Relaxed structures: AlGa2B3N6

Films of AlGa2B3N6 with (010) faces were cut to different thicknesses. Each has the bulk's composition, and bare surfaces. Indices refer to the conventional cell of the ordered crystal (Cm). On the hexagonal axes of the simpler crystal in which Al and Ga aren't told apart, (010) is of the type {11-20}. The in-plane lattice was held at the bulk's, and all atoms relaxed.

AlGa2B3N6 (Cm), relaxed in r2SCAN (VASP):
{"group": "Cm", "cell": {"a": 4.985, "b": 8.633, "c": 5.015, "beta": 109.33}, "sites": [["Al", "2a", 0.0009, 0, 0.002], ["B", "2a", 0.4929, 0, 0.485], ["B", "4b", 0.4959, 0.3342, 0.4851], ["Ga", "4b", 0.4999, 0.1668, 0.9993], ["N", "2a", 0.3677, 0.5, 0.6036], ["N", "2a", 0.3812, 0, 0.1675], ["N", "4b", 0.3647, 0.1668, 0.5938], ["N", "4b", 0.3932, 0.3378, 0.1677]]}

The (010) surface of AlGa2B3N6 (Cm), 4.3 Å film, relaxed in r2SCAN (VASP):
12
Lattice="5.015 -0.0072 0 -1.6438 4.7066 0 0 0 15.87" pbc="T T F"
N 3.135 2.842 6.404
Ga -1.59 4.666 6.51
N 1.732 0.759 6.64
B 1.894 2.225 6.803
B 2.501 0.08 7.935
N 3.935 0.57 7.935
Al 4.175 2.368 7.935
N 0.938 3.015 7.935
B 1.894 2.225 9.067
N 1.732 0.759 9.23
Ga -1.59 4.666 9.36
N 3.135 2.842 9.466

The (010) surface of AlGa2B3N6 (Cm), 4.3 Å film, relaxed in PBEsol (Quantum ESPRESSO):
12
Lattice="5.0207 0.0009 0 -1.638 4.6889 0 0 0 15.87" pbc="T T F"
N 3.139 2.836 6.392
Ga -1.579 4.651 6.515
N 1.74 0.757 6.647
B 1.898 2.225 6.812
B 2.5 0.074 7.935
N 3.935 0.568 7.935
Al 4.181 2.369 7.935
N 0.949 3.019 7.935
B 1.898 2.225 9.058
N 1.74 0.757 9.223
Ga -1.579 4.651 9.355
N 3.139 2.836 9.478

The (010) surface of AlGa2B3N6 (Cm), 8.6 Å film, relaxed in r2SCAN (VASP):
24
Lattice="5.015 -0.0072 0 -1.6438 4.7066 0 0 0 20.1702" pbc="T T F"
N 3.096 2.82 6.134
Ga -1.468 4.59 6.287
N 1.726 0.83 6.595
B 1.811 2.331 6.607
N 0.77 3.164 7.194
B 1.041 4.629 7.194
Al 4.124 2.335 7.607
N 4 0.505 7.66
N 3.195 2.792 9.259
Ga -1.635 4.706 9.31
N 1.718 0.769 9.781
B 1.873 2.253 9.77
N 0.896 3.122 10.389
B 1.051 4.606 10.4
N 4.017 0.439 10.911
Ga -0.814 2.352 10.86
N 3.178 2.858 12.51
Al 3.302 4.689 12.563
N 1.592 0.81 12.976
B 1.863 2.276 12.976
N 0.904 3.184 13.575
B 0.989 4.684 13.563
Ga -0.646 2.236 13.883
N 3.917 0.467 14.036

The (010) surface of AlGa2B3N6 (Cm), 8.6 Å film, relaxed in PBEsol (Quantum ESPRESSO):
24
Lattice="5.0207 0.0009 0 -1.638 4.6889 0 0 0 20.1702" pbc="T T F"
N 3.106 2.816 6.126
Ga -1.458 4.575 6.294
N 1.732 0.832 6.6
B 1.822 2.328 6.613
N 0.784 3.156 7.207
B 1.05 4.619 7.209
Al 4.136 2.34 7.615
N 4.004 0.506 7.667
N 3.193 2.786 9.263
Ga -1.633 4.688 9.31
N 1.716 0.764 9.774
B 1.872 2.246 9.765
N 0.897 3.108 10.397
B 1.053 4.591 10.405
N 4.012 0.442 10.908
Ga -0.814 2.343 10.86
N 3.185 2.851 12.503
Al 3.317 4.684 12.556
N 1.603 0.811 12.963
B 1.869 2.274 12.961
N 0.913 3.176 13.57
B 1.003 4.672 13.557
Ga -0.639 2.231 13.876
N 3.925 0.471 14.044

The (010) surface of AlGa2B3N6 (Cm), 12.9 Å film, relaxed in r2SCAN (VASP):
36
Lattice="5.015 -0.0072 0 -1.6438 4.7066 0 0 0 24.4704" pbc="T T F"
N 3.037 2.815 6.061
Ga -1.525 4.587 6.21
N 1.673 0.817 6.538
B 1.762 2.32 6.56
N 0.733 3.15 7.19
B 0.982 4.628 7.173
Al 4.077 2.326 7.518
N 3.954 0.502 7.575
Ga 4.954 0.011 9.218
N 3.199 2.8 9.179
N 1.723 0.725 9.657
B 1.941 2.178 9.745
Ga -0.715 2.379 10.728
N 4.028 0.515 10.789
N 1.101 2.98 10.834
B 2.569 0.107 10.854
Al 0.036 0.035 12.235
N 1.858 0.601 12.235
B 1.829 2.401 12.235
N 3.268 2.918 12.235
B 2.569 0.107 13.616
N 1.101 2.98 13.637
N 4.028 0.515 13.682
Ga -0.715 2.379 13.743
B 1.941 2.178 14.726
N 1.723 0.725 14.814
Ga 4.954 0.011 15.252
N 3.199 2.8 15.292
N 3.954 0.502 16.896
Al 4.077 2.326 16.953
N 0.733 3.15 17.281
B 0.982 4.628 17.297
N 1.673 0.817 17.932
B 1.762 2.32 17.911
Ga -1.525 4.587 18.26
N 3.037 2.815 18.409

The (010) surface of AlGa2B3N6 (Cm), 12.9 Å film, relaxed in PBEsol (Quantum ESPRESSO):
36
Lattice="5.0207 0.0009 0 -1.638 4.6889 0 0 0 24.4704" pbc="T T F"
N 3.044 2.807 6.062
Ga -1.52 4.57 6.228
N 1.675 0.815 6.558
B 1.771 2.314 6.578
N 0.746 3.14 7.218
B 0.987 4.617 7.208
Al 4.088 2.328 7.532
N 3.957 0.502 7.592
Ga 4.971 0.024 9.224
N 3.199 2.799 9.187
N 1.729 0.725 9.662
B 1.94 2.184 9.746
Ga -0.716 2.37 10.73
N 4.031 0.516 10.786
N 1.101 2.989 10.836
B 2.575 0.09 10.853
Al 0.044 0.039 12.235
N 1.87 0.615 12.235
B 1.835 2.379 12.235
N 3.269 2.908 12.235
B 2.575 0.09 13.617
N 1.101 2.989 13.635
N 4.031 0.516 13.685
Ga -0.716 2.37 13.741
B 1.94 2.184 14.725
N 1.729 0.725 14.808
Ga 4.971 0.024 15.247
N 3.199 2.799 15.284
N 3.957 0.502 16.878
Al 4.088 2.328 16.939
N 0.746 3.14 17.253
B 0.987 4.617 17.262
N 1.675 0.815 17.912
B 1.771 2.314 17.892
Ga -1.52 4.57 18.242
N 3.044 2.807 18.409
